TiNbSiGe (Pmm2)

This crystal was modelled from TiTaSiGe (Pmm2; itself made from TiSi by substitution) by replacing Ta by Nb.

Method
The geometry is from PBE (VASP, 500 eV cutoff) under symmetry constraints. Single-point runs followed with r2SCAN (GPAW). Values from the machine-learned potential PET-OMat-S follow a separate relaxation.

Computing times, on virtual CPUs of a shared server
Method | k-points | One run
PBE (VASP) | 13×9×8 | not given
r2SCAN (GPAW) | 13×9×8 | 2.4 min on 4 CPUs
PET-OMat-S | n/a | under 1 s on 1 CPU
One run is the wall time to compute the 4-atom cell from scratch, at fixed geometry with those k-points, plus any analysis of its bands, orbitals and charges, which differs between methods.

The cell's proportions changed by 36% as it relaxed. The density of states is a broadened average over interpolated bands, and can be 20% or more from the value at the Fermi level itself.

Structure
data_TiNbSiGe
_symmetry_space_group_name_H-M 'Pmm2'
_symmetry_Int_Tables_number 25
_cell_length_a 3.629
_cell_length_b 3.805
_cell_length_c 4.638
_cell_angle_alpha 90
_cell_angle_beta 90
_cell_angle_gamma 90
loop_
_atom_site_label
_atom_site_fract_x
_atom_site_fract_y
_atom_site_fract_z
Si1 0.5 0.5 0.0608
Ti1 0 0 0.0375
Ge1 0 0.5 0.5731
Nb1 0.5 0 0.5315

Properties
Method | Formation energy (eV/atom) | Volume per atom (Å³) | Bulk modulus (GPa) | Density of states within 0.4 eV of E_F (states/eV per atom)
PBE | −0.369 | 16.01 | n/a | 0.59
PET-OMat-S | −0.375 | 16.22 | 134 | n/a
r2SCAN | n/a | n/a | n/a | 0.54

It has no band gap in PBE, and the states at the Fermi level are mainly Ti d and Nb d.

Stability
At 0 K, PET-OMat-S finds no imaginary vibration in a supercell of 64 atoms.